Orthorhombic Gd3NiGe2 from first principles

The starting structure is that of Nd3NiGe2 (Pnma), with Nd replaced by Gd.

Method
VASP relaxed the atoms and the lattice in PBE+U, with PBE PAW potentials (Ni_pv, Ge_d, Gd), a 520 eV cutoff, Gaussian smearing of 0.1 eV, U = 6 eV on Gd f and 2×6×3 k-points along the computed cell's own vectors. The spins are collinear and spin–orbit coupling is left out, so no moment has an orbital part. An atom's moment is the part within a sphere round it, so the atoms' moments needn't add up to the cell's. In a test, a search of spin orders like the one below ended with antiparallel spins for three in four known antiferromagnets, and with parallel ones for seven in eight ferromagnets.

Computing times, on virtual CPUs of a shared server
Method | k-points | Work | Runs | Total CPU time
PBE+U (VASP) | 2×6×3 | 1 cell of 24 atoms, relaxed | 5 | 100 h
A total includes any relaxation, mostly from another method's geometry, and further runs for band edges, spin states, other properties or references, whose cells and meshes can differ.

The PBE+U formation energy is against the pure elements, each relaxed by the same method, and has no fitted corrections. In a test on known compounds, such values lay typically 0.05 eV per atom from measured enthalpies, and over 0.18 in one case of ten. It doesn't show whether the crystal is stable against other compounds.

Results
Property | Method and value
Net spin moment of the 24-atom cell | PBE+U gives 88.98 μB
Formation energy | PBE+U gives −0.757 eV/atom
Volume | PBE+U gives 23.25 Å³ per atom

In PBE+U the state given has parallel spins, and no gap or one of under 0.1 eV. Its spins started with sizes of 1.5 μB on Ni and 7 μB on Gd. The crystal was first relaxed from a start with the spin of Gd opposed to those of the 3d metals, and two other patterns of signs were then tried at that geometry. The first state is the one given. The nearest other had antiparallel spins that cancel, and lay 38 meV per atom of Gd above it. An order that wasn't tried may lie lower. The relaxation kept the symmetry of the atoms and their starting spins. Any distortions of under 0.02 Å were then averaged out.

Structure
The crystal is orthorhombic, Pnma (No. 62), with a = 11.595 Å, b = 4.182 Å, c = 11.506 Å. These and the sites are of the conventional cell, and the computed one has 24 atoms.

Element | Site | Position | Spin moment in PBE+U (μB)
Ni | 4c | 0.1288, 1/4, 0.3686 | −0.12
Ge | 4c | 0.0214, 3/4, 0.3129 | −0.06
Ge | 4c | 0.3055, 1/4, 0.4951 | −0.07
Gd | 4c | 0.0575, 1/4, 0.1268 | 6.99
Gd | 4c | 0.2167, 1/4, 0.8026 | 7.01
Gd | 4c | 0.3809, 1/4, 0.0575 | 6.98